Computed properties of CrNiIrPt (Pmmm)

This crystal was derived from VFeIrPt (Pmmm) by replacing Fe by Ni, then replacing V by Cr.

Structure relaxed by r2SCAN in our DFT code. Also run on that structure: PBEsol+SOC (VASP). Relaxed separately: the hybrid HSE06 (our DFT code) and PBEsol (our DFT code).

Computing times, on virtual CPUs of a shared AMD EPYC server
Method | k-points | One run
r2SCAN (our DFT code) | 10×9×9 | 77 s on 1 CPU
PBEsol (our DFT code) | 10×9×9 | 56 s on 1 CPU
PBEsol+SOC (VASP) | 10×9×9 | not given
r2SCAN+rVV10 (our DFT code) | 10×9×9 | 45 s on 1 CPU
HSE06 (our DFT code) | 8×7×7 | 58 s on 4 CPUs
HISS (our DFT code) | 8×7×7 | 54 s on 4 CPUs
PBEsol+DMFT (w2dynamics) | 14×12×12 | not given
One run is the wall time to compute the 4-atom cell from scratch, at fixed geometry with those k-points, plus any analysis of its bands, orbitals and charges, which differs between methods. DMFT's k-points and times are for primitive cells, which can have fewer atoms, and one run covers its bands and all the iterations of its loop.

r2SCAN tends to overstate a metal's moments. HSE06 tends to make a metal's bands too wide and its moments too large, so a GGA is often nearer to measurement. The density of states is a broadened average over interpolated bands, and can be 20% or more from the value at the Fermi level itself. Bulk CrNiIrPt was computed with parallel spins. At its relaxed geometry under PBEsol, the lower of two antiparallel starts ends about 70 meV per magnetic atom higher, and no other order was tried. That test may not hold for r2SCAN, which finds much larger moments.

The crystal is orthorhombic (Pmmm). Its primitive cell in POSCAR format:
CrNiIrPt
1.0
3.6278 0 0
0 3.798 0
0 0 3.8482
Cr Ni Ir Pt
1 1 1 1
Direct
0 0 0
0 0.5 0.5
0.5 0.5 0
0.5 0 0.5

Formation energy (eV/atom): r2SCAN gives −0.174, PBEsol gives −0.125
Spin moment per atom (μB): r2SCAN gives 0.74, HSE06 gives 1.09, PBEsol gives 0.40, PBEsol+SOC gives 0.43
Volume per atom (Å³): r2SCAN gives 13.26, PBEsol gives 12.91
Bulk modulus (GPa): PBEsol gives 272
Density of states at E_F (states/eV per atom): r2SCAN gives 1.03, HSE06 gives 0.56, PBEsol gives 1.32, PBEsol+SOC gives 1.33
Shear modulus (GPa): PBEsol gives 140
Debye temperature from elasticity (K): PBEsol gives 419

It has no band gap in r2SCAN, and the states at the Fermi level are mainly Cr d, Ir d and Ni d. It has none in HSE06 or HISS either. Dynamical mean-field theory (PBEsol+DMFT in w2dynamics; U = 4.5 eV and J = 0.7 eV on Cr d; U = 8.5 eV and J = 0.93 eV on Ni d) describes the paramagnet at 600 K. Such results depend on U and J. The paramagnet is a bad metal, in which d electrons of Cr scatter too strongly to form quasiparticles, so it has no mass enhancement. It has unscreened d moments of up to 2.3 μB.

At 0 K, r2SCAN finds no imaginary vibration at the zone centre.